Relaxed structures: Pt3Pd

In Pt3Pd, every Pd atom was replaced by Cu, Rh or Au. Each began in the structure of Pt3Pd, and the atoms and the lattice relaxed within its symmetry.

Pt3Cu (Cmmm), relaxed in PBEsol (VASP):
{"group": "Cmmm", "cell": {"a": 5.419, "b": 7.686, "c": 2.73}, "sites": [["Cu", "2a", 0, 0, 0], ["Pt", "2b", 0, 0.5, 0], ["Pt", "4f", 0.25, 0.25, 0.5]]}

Pt3Rh (Cmmm), relaxed in PBEsol (VASP):
{"group": "Cmmm", "cell": {"a": 5.493, "b": 7.766, "c": 2.745}, "sites": [["Pt", "2b", 0, 0.5, 0], ["Pt", "4f", 0.25, 0.25, 0.5], ["Rh", "2a", 0, 0, 0]]}

Pt3Au (Cmmm), relaxed in PBEsol (VASP):
{"group": "Cmmm", "cell": {"a": 5.587, "b": 7.932, "c": 2.789}, "sites": [["Au", "2a", 0, 0, 0], ["Pt", "2b", 0, 0.5, 0], ["Pt", "4f", 0.25, 0.25, 0.5]]}

Pt3Cu (Cmmm), held on the lattice of Pt3Pd, relaxed in PBEsol (VASP):
{"group": "Cmmm", "cell": {"a": 5.533, "b": 7.802, "c": 2.753}, "sites": [["Cu", "2a", 0, 0, 0], ["Pt", "2b", 0, 0.5, 0], ["Pt", "4f", 0.25, 0.25, 0.5]]}
